Relaxed structures: Cu3SbSe4

The Cu and Sb atoms of Cu3SbSe4 were arranged in different patterns on the sites that they share. All patterns used one cell of 16 atoms with 8 of these sites, and the atoms and the lattice relaxed.

Cu3SbSe4 (Fmm2), relaxed in r2SCAN (VASP):
{"group": "Fmm2", "cell": {"a": 8.005, "b": 8.011, "c": 11.302}, "sites": [["Cu", "4a", 0, 0, 0.9999], ["Cu", "8b", 0.25, 0.25, 0.2499], ["Sb", "4a", 0, 0, 0.5], ["Se", "8c", 0, 0.2342, 0.8664], ["Se", "8d", 0.2341, 0, 0.1336]]}

Cu3SbSe4 (Fmm2), relaxed in PBEsol (VASP):
{"group": "Fmm2", "cell": {"a": 7.956, "b": 7.965, "c": 11.211}, "sites": [["Cu", "4a", 0, 0, 0], ["Cu", "8b", 0.25, 0.25, 0.2499], ["Sb", "4a", 0, 0, 0.4999], ["Se", "8c", 0, 0.2307, 0.865], ["Se", "8d", 0.2308, 0, 0.1351]]}

Cu3SbSe4 (Pc), relaxed in PBEsol (VASP):
{"group": "Pc", "cell": {"a": 6.908, "b": 8.127, "c": 6.749, "beta": 110.05}, "sites": [["Cu", "2a", 0.5058, 0.39, 0.0142], ["Cu", "2a", 0.5254, 0.1309, 0.5101], ["Cu", "2a", 0.9851, 0.3752, 0.4996], ["Sb", "2a", 0.9841, 0.135, 0.9629], ["Se", "2a", 0.1384, 0.4074, 0.8682], ["Se", "2a", 0.1557, 0.1654, 0.3797], ["Se", "2a", 0.58, 0.1333, 0.8808], ["Se", "2a", 0.6255, 0.3767, 0.3844]]}

Cu3SbSe4 (Amm2), relaxed in r2SCAN (VASP):
{"group": "Amm2", "cell": {"a": 3.954, "b": 8.568, "c": 10.276}, "sites": [["Cu", "2b", 0.5, 0, 0.4556], ["Cu", "4d", 0, 0.227, 0.7513], ["Sb", "2b", 0.5, 0, 0.0728], ["Se", "2a", 0, 0, 0.3268], ["Se", "2a", 0, 0, 0.8938], ["Se", "4e", 0.5, 0.1888, 0.6243]]}

Cu3SbSe4 (Amm2), relaxed in PBEsol (VASP):
{"group": "Amm2", "cell": {"a": 3.936, "b": 8.433, "c": 10.233}, "sites": [["Cu", "2b", 0.5, 0, 0.4521], ["Cu", "4d", 0, 0.2271, 0.7509], ["Sb", "2b", 0.5, 0, 0.0742], ["Se", "2a", 0, 0, 0.3263], ["Se", "2a", 0, 0, 0.8935], ["Se", "4e", 0.5, 0.1837, 0.6261]]}
